Crystal record: K2SbBr5 (C2)

The starting structure is a calculated one from the Alexandria database (agm005863777).

We optimised the atoms and lattice with plane-wave r2SCAN in our DFT code, keeping the symmetry. We then ran the hybrid HSE06 (our DFT code) on the result. For comparison we relaxed it with PBEsol (our DFT code) and the machine-learned potential MACE-MPA-0.

Computing times, on virtual CPUs of a shared AMD EPYC server
Method | k-points | One run
r2SCAN (our DFT code) | 5×5×3 | 1.7 min on 1 CPU
PBEsol (our DFT code) | 5×5×3 | 42 s on 1 CPU
r2SCAN+D3(BJ) (our DFT code) | 5×5×3 | 1.7 min on 2 CPUs
rMS-RPBEl (VASP) | 5×5×3 | not given
HSE06 (our DFT code) | 3×3×2 | 68 s on 1 CPU
HSEsol (our DFT code) | 3×3×2 | 70 s on 1 CPU
MACE-MPA-0 | n/a | under 1 s on 1 CPU
One run is the wall time to compute the 8-atom cell from scratch, at fixed geometry with those k-points, plus any analysis of its bands, orbitals and charges, which differs between methods.

Spin-orbit coupling is left out of the properties listed below, though the crystal holds Sb. The formation energy's elemental references include the Br2 molecule.

Property | r2SCAN | HSE06 | PBEsol | MACE-MPA-0
Band gap (eV) | 2.07 | 2.51 | 1.52 | n/a
Formation energy (eV/atom) | −1.433 | n/a | −1.299 | −1.361
Volume per atom (Å³) | 42.91 | n/a | 41.41 | 45.17
Bulk modulus (GPa) | n/a | n/a | n/a | 9
Harmonic-mean hole mass (m_e) | 1.31 | n/a | 0.93 | n/a
Mean electronic permittivity | 2.93 | n/a | 3.36 | n/a
Highest TO phonon at Γ (cm⁻¹) | 190 | n/a | 168 | 164

In r2SCAN the gap is nearly direct; the valence edge is mainly Br p; the conduction edge is mainly Sb p and Br p. rMS-RPBEl in the program VASP disagrees on the harmonic-mean hole mass, giving 1.93 m_e.

At 0 K, r2SCAN finds a vibration that is very soft or unstable.

data_K2SbBr5
_symmetry_space_group_name_H-M 'C2'
_symmetry_Int_Tables_number 5
_cell_length_a 14.034
_cell_length_b 6.226
_cell_length_c 9.38
_cell_angle_alpha 90
_cell_angle_beta 123.1
_cell_angle_gamma 90
loop_
_atom_site_label
_atom_site_fract_x
_atom_site_fract_y
_atom_site_fract_z
K1 0.2932 0.4994 0.2522
Br1 0 0.424 0
Br2 0.0511 0.0013 0.331
Br3 0.2332 0.0011 0.1282
Sb1 0 0.0058 0

K has 6 Br at 3.26 to 3.48 Å; Sb has 5 Br at 2.60 to 2.80 Å.